Zr5N4 (I4/m)

Zr5N4 was derived from Hf5N4 (I4/m) by replacing Hf by Zr.

Method
VASP relaxed the cell in r2SCAN, with PBE PAW potentials (N, Zr_sv), a 520 eV cutoff, Gaussian smearing of 0.1 eV. A copy was also relaxed with PBEsol (VASP) and the machine-learned potential MACE-MPA-0.

Computing times, on virtual CPUs of a shared AMD EPYC server
Method | k-points | One run
r2SCAN (VASP) | 9×9×9 | not given
r2SCAN (GPAW) | 9×9×9 | 18 min on 8 CPUs
PBEsol (VASP) | 9×9×9 | not given
SCAN+rVV10 (VASP) | 9×9×9 | not given
MACE-MPA-0 | n/a | under 1 s on 1 CPU
One run is the wall time to compute the 9-atom cell from scratch, at fixed geometry with those k-points, plus any analysis of its bands, orbitals and charges, which differs between methods.

The density of states is a broadened average over interpolated bands, and can be 20% or more from the value at the Fermi level itself.

Structure
The crystal is tetragonal (I4/m). Its primitive cell in fractional coordinates:
a, b, c = 5.621, 5.621, 5.621 Å; α, β, γ = 99.7°, 99.7°, 131.54°
N 0.1003 0.6981 0.7984
N 0.8997 0.3019 0.2016
N 0.3019 0.1003 0.4022
N 0.6981 0.8997 0.5978
Zr 0 0 0
Zr 0.1909 0.3932 0.5841
Zr 0.8091 0.6068 0.4159
Zr 0.6068 0.1909 0.7978
Zr 0.3932 0.8091 0.2022

Stability
At 0 K, MACE-MPA-0 finds no imaginary vibration in a supercell of 72 atoms.

Properties
Formation energy (eV/atom): r2SCAN gives −1.805, PBEsol gives −1.800, MACE-MPA-0 gives −1.603
Volume per atom (Å³): r2SCAN gives 13.47, PBEsol gives 13.17, MACE-MPA-0 gives 13.61
Bulk modulus (GPa): MACE-MPA-0 gives 197
Density of states at E_F (states/eV per atom): r2SCAN gives 0.46, PBEsol gives 0.44

It has no band gap in r2SCAN, and the states at the Fermi level are mainly Zr d.